Relaxed structures: BaNi3

In BaNi3, one Ba atom in 8 was replaced by Sr, Y or La. All runs used one cell of 32 atoms, in which the atoms and the lattice relaxed.

BaNi3 (P63/mmc), relaxed in PBEsol:
{"group": "P6_3/mmc", "cell": {"a": 4.063, "c": 10.453}, "sites": [["Ba", "2d", "1/3", "2/3", 0.75], ["Ni", "2a", 0, 0, 0], ["Ni", "4f", "1/3", "2/3", 0.0216]]}

BaNi3 (P63/mmc), relaxed in HSE06:
{"group": "P6_3/mmc", "cell": {"a": 4.118, "c": 10.404}, "sites": [["Ba", "2c", "1/3", "2/3", 0.25], ["Ni", "2a", 0, 0, 0], ["Ni", "4f", "1/3", "2/3", 0.5208]]}

Sr substituting for Ba in BaNi3 (P63/mmc), 1 in 8, relaxed in r2SCAN:
{"group": "P-6m2", "cell": {"a": 8.156, "c": 10.58}, "sites": [["Ba", "1f", "2/3", "1/3", 0.5], ["Ba", "3j", 0.5001, 0.0002, 0], ["Ba", "3k", 0.1661, 0.3322, 0.5], ["Ni", "2g", 0, 0, 0.2673], ["Ni", "2h", "1/3", "2/3", 0.2515], ["Ni", "2i", "2/3", "1/3", 0.2305], ["Ni", "6n", 0.1665, 0.333, 0.2272], ["Ni", "6n", 0.3327, 0.1663, 0.247], ["Ni", "6n", 0.5, 0, 0.2703], ["Sr", "1a", 0, 0, 0]]}

Sr substituting for Ba in BaNi3 (P63/mmc), 1 in 8, relaxed in PBEsol:
{"group": "P-6m2", "cell": {"a": 8.116, "c": 10.406}, "sites": [["Ba", "1f", "2/3", "1/3", 0.5], ["Ba", "3j", 0.5001, 0.0002, 0], ["Ba", "3k", 0.1661, 0.3322, 0.5], ["Ni", "2g", 0, 0, 0.2697], ["Ni", "2h", "1/3", "2/3", 0.2514], ["Ni", "2i", "2/3", "1/3", 0.2288], ["Ni", "6n", 0.1666, 0.3331, 0.2259], ["Ni", "6n", 0.3327, 0.1664, 0.2471], ["Ni", "6n", 0.5, 0.0001, 0.272], ["Sr", "1a", 0, 0, 0]]}

Sr substituting for Ba in BaNi3 (P63/mmc), 1 in 8, relaxed in HSE06:
{"group": "P-6m2", "cell": {"a": 8.222, "c": 10.363}, "sites": [["Ba", "1f", "2/3", "1/3", 0.5], ["Ba", "3j", 0.5001, 0.0001, 0], ["Ba", "3k", 0.1662, 0.3324, 0.5], ["Ni", "2g", 0, 0, 0.2691], ["Ni", "2h", "1/3", "2/3", 0.2517], ["Ni", "2i", "2/3", "1/3", 0.2295], ["Ni", "6n", 0.1665, 0.333, 0.2269], ["Ni", "6n", 0.3326, 0.1663, 0.2473], ["Ni", "6n", 0.5, 0, 0.2713], ["Sr", "1a", 0, 0, 0]]}

Y substituting for Ba in BaNi3 (P63/mmc), 1 in 8, relaxed in r2SCAN:
{"group": "P-6m2", "cell": {"a": 8.158, "c": 10.409}, "sites": [["Ba", "1f", "2/3", "1/3", 0.5], ["Ba", "3j", 0.5005, 0.0009, 0], ["Ba", "3k", 0.1662, 0.3323, 0.5], ["Ni", "2g", 0, 0, 0.2509], ["Ni", "2h", "1/3", "2/3", 0.2534], ["Ni", "2i", "2/3", "1/3", 0.231], ["Ni", "6n", 0.0002, 0.5001, 0.2708], ["Ni", "6n", 0.1665, 0.3331, 0.2196], ["Ni", "6n", 0.3322, 0.1661, 0.2393], ["Y", "1a", 0, 0, 0]]}

Y substituting for Ba in BaNi3 (P63/mmc), 1 in 8, relaxed in PBEsol:
{"group": "P-6m2", "cell": {"a": 8.116, "c": 10.237}, "sites": [["Ba", "1f", "2/3", "1/3", 0.5], ["Ba", "3j", 0.5004, 0.0009, 0], ["Ba", "3k", 0.166, 0.3319, 0.5], ["Ni", "2g", 0, 0, 0.2546], ["Ni", "2h", "1/3", "2/3", 0.2534], ["Ni", "2i", "2/3", "1/3", 0.2289], ["Ni", "6n", 0, 0.5, 0.2726], ["Ni", "6n", 0.1666, 0.3333, 0.2182], ["Ni", "6n", 0.3323, 0.1661, 0.239], ["Y", "1a", 0, 0, 0]]}

Y substituting for Ba in BaNi3 (P63/mmc), 1 in 8, relaxed in HSE06:
{"group": "P-6m2", "cell": {"a": 8.218, "c": 10.207}, "sites": [["Ba", "1f", "2/3", "1/3", 0.5], ["Ba", "3j", 0.5004, 0.0009, 0], ["Ba", "3k", 0.1668, 0.3335, 0.5], ["Ni", "2g", 0, 0, 0.2536], ["Ni", "2h", "1/3", "2/3", 0.2537], ["Ni", "2i", "2/3", "1/3", 0.2291], ["Ni", "6n", 0.0002, 0.5001, 0.2724], ["Ni", "6n", 0.1664, 0.3327, 0.2179], ["Ni", "6n", 0.3318, 0.1659, 0.2385], ["Y", "1a", 0, 0, 0]]}

La substituting for Ba in BaNi3 (P63/mmc), 1 in 8, relaxed in r2SCAN:
{"group": "P-6m2", "cell": {"a": 8.178, "c": 10.456}, "sites": [["Ba", "1f", "2/3", "1/3", 0.5], ["Ba", "3j", 0.5002, 0.0004, 0], ["Ba", "3k", 0.1666, 0.3332, 0.5], ["La", "1a", 0, 0, 0], ["Ni", "2g", 0, 0, 0.2506], ["Ni", "2h", "1/3", "2/3", 0.2524], ["Ni", "2i", "2/3", "1/3", 0.2304], ["Ni", "6n", 0.167, 0.334, 0.2237], ["Ni", "6n", 0.3332, 0.1666, 0.2426], ["Ni", "6n", 0.5, 0, 0.2706]]}

La substituting for Ba in BaNi3 (P63/mmc), 1 in 8, relaxed in PBEsol:
{"group": "P-6m2", "cell": {"a": 8.135, "c": 10.286}, "sites": [["Ba", "1f", "2/3", "1/3", 0.5], ["Ba", "3j", 0.5002, 0.0005, 0], ["Ba", "3k", 0.1665, 0.333, 0.5], ["La", "1a", 0, 0, 0], ["Ni", "2g", 0, 0, 0.2544], ["Ni", "2h", "1/3", "2/3", 0.2523], ["Ni", "2i", "2/3", "1/3", 0.2284], ["Ni", "6n", 0.167, 0.334, 0.222], ["Ni", "6n", 0.3332, 0.1666, 0.2425], ["Ni", "6n", 0.5, 0.0001, 0.2722]]}

La substituting for Ba in BaNi3 (P63/mmc), 1 in 8, relaxed in HSE06:
{"group": "P-6m2", "cell": {"a": 8.243, "c": 10.236}, "sites": [["Ba", "1f", "2/3", "1/3", 0.5], ["Ba", "3j", 0.5003, 0.0005, 0], ["Ba", "3k", 0.167, 0.3341, 0.5], ["La", "1a", 0, 0, 0], ["Ni", "2g", 0, 0, 0.2539], ["Ni", "2h", "1/3", "2/3", 0.2521], ["Ni", "2i", "2/3", "1/3", 0.229], ["Ni", "6n", 0, 0.5, 0.2717], ["Ni", "6n", 0.1668, 0.3337, 0.2217], ["Ni", "6n", 0.3329, 0.1664, 0.2417]]}
